Relaxed structures: VPd

Films of VPd with (100) faces were cut to different thicknesses. Each has the bulk's composition, and bare surfaces. The in-plane lattice was held at the bulk's, and all atoms relaxed.

The (100) surface of VPd (P4/nmm), 4.6 Å film, relaxed in r2SCAN:
6
Lattice="3.0534 0 0 0 6.066 0 0 0 16.0578" pbc="T T F"
Pd 0 1.945 6.213
V 0 5.484 6.976
V 1.527 1.102 8.029
Pd 1.527 3.635 8.029
V 0 5.484 9.081
Pd 0 1.945 9.845

The (100) surface of VPd (P4/nmm), 4.6 Å film, relaxed in PBEsol:
6
Lattice="3.0577 0 0 0 5.9252 0 0 0 16.0578" pbc="T T F"
Pd 0 1.92 6.231
V 0 5.341 6.972
V 1.529 1.074 8.029
Pd 1.529 3.544 8.029
V 0 5.341 9.085
Pd 0 1.92 9.827

The (100) surface of VPd (P4/nmm), 9.2 Å film, spin-polarized, relaxed in r2SCAN (doubtful):
12
Lattice="3.0534 0 0 0 6.066 0 0 0 20.6444" pbc="T T F"
Pd 0 2.098 6.409
V 0 5.498 6.665
V 1.527 0.898 8.031
Pd 1.527 3.858 7.975
V 0 5.364 9.524
Pd 0 2.131 9.642
Pd 1.527 3.935 11.002
V 1.527 0.702 11.12
V 0 5.168 12.613
Pd 0 2.208 12.67
V 1.527 0.568 13.979
Pd 1.527 3.968 14.236

The (100) surface of VPd (P4/nmm), 9.2 Å film, spin-polarized, relaxed in PBEsol:
12
Lattice="3.0577 0 0 0 5.9252 0 0 0 20.6444" pbc="T T F"
Pd 0 2.06 6.422
V 0 5.412 6.707
Pd 1.529 3.782 7.948
V 1.529 0.824 8.013
V 0 5.196 9.522
Pd 0 2.098 9.605
Pd 1.529 3.827 11.039
V 1.529 0.729 11.123
V 0 5.101 12.632
Pd 0 2.143 12.696
V 1.529 0.513 13.937
Pd 1.529 3.865 14.223

The (100) surface of VPd (P4/nmm), 13.8 Å film, relaxed in r2SCAN:
18
Lattice="3.0534 0 0 0 6.066 0 0 0 25.231" pbc="T T F"
Pd 0 2.056 6.435
V 0 5.578 6.73
Pd 1.527 3.877 7.905
V 1.527 0.79 8.024
Pd 0 2.169 9.615
V 0 5.239 9.553
V 1.527 0.687 11.05
Pd 1.527 3.908 11.136
Pd 0 2.056 12.616
V 0 5.327 12.616
Pd 1.527 3.908 14.095
V 1.527 0.687 14.181
Pd 0 2.169 15.616
V 0 5.239 15.678
V 1.527 0.79 17.207
Pd 1.527 3.877 17.326
V 0 5.578 18.501
Pd 0 2.056 18.796

The (100) surface of VPd (P4/nmm), 13.8 Å film, relaxed in PBEsol:
18
Lattice="3.0577 0 0 0 5.9252 0 0 0 25.231" pbc="T T F"
Pd 0 2.039 6.437
V 0 5.419 6.72
Pd 1.529 3.773 7.918
V 1.529 0.776 8.008
V 0 5.12 9.546
Pd 0 2.115 9.605
V 1.529 0.683 11.056
Pd 1.529 3.808 11.128
Pd 0 2.023 12.616
V 0 5.202 12.616
Pd 1.529 3.808 14.103
V 1.529 0.683 14.175
Pd 0 2.115 15.626
V 0 5.12 15.685
V 1.529 0.776 17.223
Pd 1.529 3.773 17.313
V 0 5.419 18.511
Pd 0 2.039 18.794

The (100) surface of VPd (P4/nmm), 18.3 Å film, relaxed in r2SCAN:
24
Lattice="3.0534 0 0 0 6.066 0 0 0 29.8176" pbc="T T F"
Pd 0 2.082 6.438
V 0 5.613 6.735
Pd 1.527 3.905 7.906
V 1.527 0.823 8.037
V 0 5.269 9.55
Pd 0 2.205 9.625
V 1.527 0.716 11.054
Pd 1.527 3.952 11.14
Pd 0 2.104 12.609
V 0 5.346 12.631
Pd 1.527 3.926 14.133
V 1.527 0.749 14.156
Pd 0 2.14 15.685
V 0 5.317 15.662
V 1.527 0.72 17.187
Pd 1.527 3.962 17.209
Pd 0 2.114 18.677
V 0 5.349 18.764
Pd 1.527 3.861 20.193
V 1.527 0.797 20.268
V 0 5.243 21.781
Pd 0 2.161 21.912
V 1.527 0.453 23.082
Pd 1.527 3.984 23.379

The (100) surface of VPd (P4/nmm), 18.3 Å film, relaxed in PBEsol:
24
Lattice="3.0577 0 0 0 5.9252 0 0 0 29.8176" pbc="T T F"
Pd 0 2.054 6.438
V 0 5.44 6.721
Pd 1.529 3.79 7.917
V 1.529 0.796 8.016
V 0 5.142 9.54
Pd 0 2.137 9.611
V 1.529 0.702 11.063
Pd 1.529 3.838 11.126
Pd 0 2.058 12.608
V 0 5.212 12.617
Pd 1.529 3.821 14.128
V 1.529 0.733 14.165
Pd 0 2.104 15.69
V 0 5.192 15.653
V 1.529 0.713 17.2
Pd 1.529 3.867 17.21
Pd 0 2.088 18.691
V 0 5.223 18.755
Pd 1.529 3.789 20.207
V 1.529 0.784 20.278
V 0 5.129 21.802
Pd 0 2.135 21.9
V 1.529 0.485 23.096
Pd 1.529 3.871 23.379
